Relaxed structures: Mo4Ni3

The amount of Cu in Mo4Ni3 was varied, by putting it in place of one Ni atom in cells of 28 and 14 atoms. In each cell the atoms and the lattice relaxed.

Mo4Ni3 (P6/mmm), relaxed in PBEsol (our DFT code):
{"group": "P6/mmm", "cell": {"a": 4.709, "c": 4.768}, "sites": [["Mo", "2c", "1/3", "2/3", 0], ["Mo", "2e", 0, 0, 0.2397], ["Ni", "3g", 0, 0.5, 0.5]]}

Mo4Ni3 (P6/mmm), relaxed in BEEF-vdW (VASP):
{"group": "P6/mmm", "cell": {"a": 4.775, "c": 4.845}, "sites": [["Mo", "2c", "1/3", "2/3", 0], ["Mo", "2e", 0, 0, 0.2386], ["Ni", "3g", 0, 0.5, 0.5]]}

Mo4Ni3 (P6/mmm), relaxed in HSE06 (our DFT code):
{"group": "P6/mmm", "cell": {"a": 4.713, "c": 4.763}, "sites": [["Mo", "2c", "1/3", "2/3", 0], ["Mo", "2e", 0, 0, 0.238], ["Ni", "3g", 0, 0.5, 0.5]]}

Mo4Ni3 (P6/mmm), relaxed in LDA (CP2K):
{"group": "P6/mmm", "cell": {"a": 4.671, "c": 4.749}, "sites": [["Mo", "2c", "1/3", "2/3", 0], ["Mo", "2e", 0, 0, 0.2413], ["Ni", "3g", 0, 0.5, 0.5]]}

Cu substituting for Ni in Mo4Ni3 (P6/mmm), 8.33% Cu, relaxed in r2SCAN (our DFT code):
{"group": "Fmmm", "cell": {"a": 9.48, "b": 9.601, "c": 16.386}, "sites": [["Cu", "4a", 0, 0, 0], ["Mo", "16j", 0.25, 0.25, 0.1669], ["Mo", "16m", 0, 0.13, 0.2499], ["Mo", "16m", 0, 0.2461, 0.4167], ["Mo", "16o", 0.2473, 0.1305, 0.5], ["Ni", "4b", 0, 0, 0.5], ["Ni", "8d", 0.25, 0, 0.25], ["Ni", "16n", 0.1249, 0, 0.3748], ["Ni", "16n", 0.1258, 0, 0.1253]]}

Cu substituting for Ni in Mo4Ni3 (P6/mmm), 8.33% Cu, relaxed in PBEsol (our DFT code):
{"group": "Fmmm", "cell": {"a": 9.433, "b": 9.556, "c": 16.302}, "sites": [["Cu", "4a", 0, 0, 0], ["Mo", "16j", 0.25, 0.25, 0.1666], ["Mo", "16m", 0, 0.1299, 0.2499], ["Mo", "16m", 0, 0.2465, 0.4165], ["Mo", "16o", 0.2473, 0.1304, 0.5], ["Ni", "4b", 0, 0, 0.5], ["Ni", "8d", 0.25, 0, 0.25], ["Ni", "16n", 0.1249, 0, 0.3748], ["Ni", "16n", 0.1257, 0, 0.1253]]}

Cu substituting for Ni in Mo4Ni3 (P6/mmm), 8.33% Cu, relaxed in BEEF-vdW (VASP):
{"group": "Fmmm", "cell": {"a": 9.567, "b": 9.708, "c": 16.539}, "sites": [["Cu", "4a", 0, 0, 0], ["Mo", "16j", 0.25, 0.25, 0.1666], ["Mo", "16m", 0, 0.1304, 0.25], ["Mo", "16m", 0, 0.246, 0.4164], ["Mo", "16o", 0.2468, 0.131, 0.5], ["Ni", "4b", 0, 0, 0.5], ["Ni", "8d", 0.25, 0, 0.25], ["Ni", "16n", 0.1249, 0, 0.3748], ["Ni", "16n", 0.1257, 0, 0.1253]]}

Cu substituting for Ni in Mo4Ni3 (P6/mmm), 8.33% Cu, relaxed in HSE06 (our DFT code) (doubtful: the cells may differ in a second way, such as a distortion that only some of them made, so their differences needn't come from the stated change):
{"group": "Fmmm", "cell": {"a": 9.268, "b": 9.556, "c": 16.655}, "sites": [["Cu", "4a", 0, 0, 0], ["Mo", "16j", 0.25, 0.25, 0.1658], ["Mo", "16m", 0, 0.1308, 0.2497], ["Mo", "16m", 0, 0.244, 0.4156], ["Mo", "16o", 0.2462, 0.1313, 0.5], ["Ni", "4b", 0, 0, 0.5], ["Ni", "8d", 0.25, 0, 0.25], ["Ni", "16n", 0.1252, 0, 0.3745], ["Ni", "16n", 0.1255, 0, 0.1248]]}

Cu substituting for Ni in Mo4Ni3 (P6/mmm), 8.33% Cu, relaxed in LDA (CP2K):
{"group": "Fmmm", "cell": {"a": 9.362, "b": 9.514, "c": 16.171}, "sites": [["Cu", "4a", 0, 0, 0], ["Mo", "16j", 0.25, 0.25, "1/6"], ["Mo", "16m", 0, 0.1292, 0.2499], ["Mo", "16m", 0, 0.2462, 0.4165], ["Mo", "16o", 0.2471, 0.1297, 0.5], ["Ni", "4b", 0, 0, 0.5], ["Ni", "8d", 0.25, 0, 0.25], ["Ni", "16n", 0.125, 0, 0.3748], ["Ni", "16n", 0.1257, 0, 0.1254]]}

Cu substituting for Ni in Mo4Ni3 (P6/mmm), 16.7% Cu, relaxed in r2SCAN (our DFT code):
{"group": "Cmmm", "cell": {"a": 4.748, "b": 8.197, "c": 9.605}, "sites": [["Cu", "2b", 0, 0.5, 0], ["Mo", "4k", 0, 0, 0.1309], ["Mo", "4k", 0, 0, 0.3699], ["Mo", "8n", 0, 0.3327, 0.2523], ["Ni", "2c", 0, 0.5, 0.5], ["Ni", "4e", 0.25, 0.25, 0], ["Ni", "4f", 0.25, 0.25, 0.5]]}

Cu substituting for Ni in Mo4Ni3 (P6/mmm), 16.7% Cu, relaxed in PBEsol (our DFT code):
{"group": "Cmmm", "cell": {"a": 4.725, "b": 8.151, "c": 9.564}, "sites": [["Cu", "2b", 0, 0.5, 0], ["Mo", "4k", 0, 0, 0.1307], ["Mo", "4k", 0, 0, 0.37], ["Mo", "8n", 0, 0.3327, 0.2522], ["Ni", "2c", 0, 0.5, 0.5], ["Ni", "4e", 0.25, 0.25, 0], ["Ni", "4f", 0.25, 0.25, 0.5]]}

Cu substituting for Ni in Mo4Ni3 (P6/mmm), 16.7% Cu, relaxed in BEEF-vdW (VASP):
{"group": "Cmmm", "cell": {"a": 4.794, "b": 8.269, "c": 9.719}, "sites": [["Cu", "2b", 0, 0.5, 0], ["Mo", "4k", 0, 0, 0.1314], ["Mo", "4k", 0, 0, 0.3695], ["Mo", "8n", 0, 0.3326, 0.2523], ["Ni", "2c", 0, 0.5, 0.5], ["Ni", "4e", 0.25, 0.25, 0], ["Ni", "4f", 0.25, 0.25, 0.5]]}

Cu substituting for Ni in Mo4Ni3 (P6/mmm), 16.7% Cu, relaxed in HSE06 (our DFT code) (doubtful: the cells may differ in a second way, such as a distortion that only some of them made, so their differences needn't come from the stated change):
{"group": "Cmmm", "cell": {"a": 4.653, "b": 8.33, "c": 9.546}, "sites": [["Cu", "2c", 0, 0.5, 0.5], ["Mo", "4k", 0, 0, 0.1312], ["Mo", "4k", 0, 0, 0.3683], ["Mo", "8n", 0, 0.3314, 0.2475], ["Ni", "2b", 0, 0.5, 0], ["Ni", "4e", 0.25, 0.25, 0], ["Ni", "4f", 0.25, 0.25, 0.5]]}

Cu substituting for Ni in Mo4Ni3 (P6/mmm), 16.7% Cu, relaxed in LDA (CP2K):
{"group": "Cmmm", "cell": {"a": 4.689, "b": 8.084, "c": 9.527}, "sites": [["Cu", "2b", 0, 0.5, 0], ["Mo", "4k", 0, 0, 0.1299], ["Mo", "4k", 0, 0, 0.3708], ["Mo", "8n", 0, 0.3326, 0.2524], ["Ni", "2c", 0, 0.5, 0.5], ["Ni", "4e", 0.25, 0.25, 0], ["Ni", "4f", 0.25, 0.25, 0.5]]}
